Relaxed structures: Li2O

In Li2O, a fraction x of the Li atoms was replaced by Na. Every composition used one cell of 12 atoms with 8 of these sites, and the atoms and the lattice relaxed.

Li2O (Fm-3m), relaxed in LDA (VASP):
{"group": "Fm-3m", "cell": {"a": 4.521}, "sites": [["Li", "8c", 0.25, 0.25, 0.25], ["O", "4a", 0, 0, 0]]}

Li2O (Fm-3m), relaxed in PBEsol+D3(BJ) (SIESTA):
{"group": "Fm-3m", "cell": {"a": 4.548}, "sites": [["Li", "8c", 0.25, 0.25, 0.25], ["O", "4a", 0, 0, 0]]}

NaLi3O2 (Pn-3m), unstable to distortion according to a learned potential, relaxed in LDA (VASP):
{"group": "Pn-3m", "origin": 2, "cell": {"a": 4.841}, "sites": [["Li", "6d", 0.25, 0.25, 0.75], ["Na", "2a", 0.25, 0.25, 0.25], ["O", "4c", 0, 0, 0.5]]}

NaLi3O2 (Pn-3m), unstable to distortion according to a learned potential, relaxed in PBEsol+D3(BJ) (SIESTA):
{"group": "Pn-3m", "origin": 2, "cell": {"a": 4.866}, "sites": [["Li", "6d", 0.25, 0.25, 0.75], ["Na", "2a", 0.25, 0.25, 0.25], ["O", "4c", 0, 0, 0.5]]}

Na5Li3O4 (P-43m), unstable to distortion according to a learned potential, relaxed in PBEsol (Quantum ESPRESSO):
{"group": "P-43m", "cell": {"a": 5.263}, "sites": [["Li", "3c", 0, 0.5, 0.5], ["Na", "1a", 0, 0, 0], ["Na", "1b", 0.5, 0.5, 0.5], ["Na", "3d", 0, 0, 0.5], ["O", "4e", 0.2569, 0.2569, 0.7431]]}

Na5Li3O4 (P-43m), unstable to distortion according to a learned potential, relaxed in LDA (VASP):
{"group": "P-43m", "cell": {"a": 5.156}, "sites": [["Li", "3c", 0, 0.5, 0.5], ["Na", "1a", 0, 0, 0], ["Na", "1b", 0.5, 0.5, 0.5], ["Na", "3d", 0, 0, 0.5], ["O", "4e", 0.2567, 0.2567, 0.7433]]}

Na7LiO4 (P-43m), unstable to distortion according to a learned potential, relaxed in LDA (VASP):
{"group": "P-43m", "cell": {"a": 5.328}, "sites": [["Li", "1a", 0, 0, 0], ["Na", "1b", 0.5, 0.5, 0.5], ["Na", "3c", 0, 0.5, 0.5], ["Na", "3d", 0, 0, 0.5], ["O", "4e", 0.2418, 0.2418, 0.7582]]}

Na7LiO4 (P-43m), unstable to distortion according to a learned potential, relaxed in PBEsol+D3(BJ) (SIESTA):
{"group": "P-43m", "cell": {"a": 5.363}, "sites": [["Li", "1a", 0, 0, 0], ["Na", "1b", 0.5, 0.5, 0.5], ["Na", "3c", 0, 0.5, 0.5], ["Na", "3d", 0, 0, 0.5], ["O", "4e", 0.2416, 0.2416, 0.7584]]}

Na2O (Fm-3m), relaxed in PBEsol+D3(BJ) (SIESTA):
{"group": "Fm-3m", "cell": {"a": 5.454}, "sites": [["Na", "8c", 0.25, 0.25, 0.25], ["O", "4a", 0, 0, 0]]}
